Relaxed structures: MgMoO4

In MgMoO4, every Mo atom was replaced by Cr, Se or W. Each began in the structure of MgMoO4, and the atoms and the lattice relaxed within its symmetry.

MgMoO4 (Cmcm), relaxed in r2SCAN:
{"group": "Cmcm", "cell": {"a": 5.739, "b": 8.615, "c": 6.35}, "sites": [["Mg", "4a", 0, 0, 0], ["Mo", "4c", 0, 0.3563, 0.75], ["O", "8f", 0, 0.2377, 0.5295], ["O", "8g", 0.2421, 0.0236, 0.25]]}

MgCrO4 (Cmcm), relaxed in r2SCAN:
{"group": "Cmcm", "cell": {"a": 5.485, "b": 8.315, "c": 6.344}, "sites": [["Cr", "4c", 0, 0.3587, 0.75], ["Mg", "4a", 0, 0, 0], ["O", "8f", 0, 0.2467, 0.5438], ["O", "8g", 0.2478, 0.027, 0.25]]}

MgSeO4 (Cmcm), relaxed in r2SCAN:
{"group": "Cmcm", "cell": {"a": 5.441, "b": 8.196, "c": 6.505}, "sites": [["Mg", "4a", 0, 0, 0], ["O", "8f", 0, 0.2444, 0.5406], ["O", "8g", 0.2473, 0.4717, 0.75], ["Se", "4c", 0, 0.3517, 0.75]]}

MgWO4 (Cmcm), relaxed in r2SCAN:
{"group": "Cmcm", "cell": {"a": 5.768, "b": 8.629, "c": 6.368}, "sites": [["Mg", "4a", 0, 0, 0], ["O", "8f", 0, 0.236, 0.5287], ["O", "8g", 0.2422, 0.0241, 0.25], ["W", "4c", 0, 0.3559, 0.75]]}

MgSeO4 (Cmcm), held on the lattice of MgMoO4, relaxed in r2SCAN:
{"group": "Cmcm", "cell": {"a": 5.739, "b": 8.615, "c": 6.351}, "sites": [["Mg", "4a", 0, 0, 0], ["O", "8f", 0, 0.2368, 0.54], ["O", "8g", 0.2367, 0.4606, 0.75], ["Se", "4c", 0, 0.3454, 0.75]]}

MgSeO4 (Cmcm), held on the lattice of MgMoO4, relaxed in PBEsol:
{"group": "Cmcm", "cell": {"a": 5.732, "b": 8.625, "c": 6.376}, "sites": [["Mg", "4a", 0, 0, 0], ["O", "8f", 0, 0.2369, 0.5387], ["O", "8g", 0.2382, 0.4613, 0.75], ["Se", "4c", 0, 0.3451, 0.75]]}
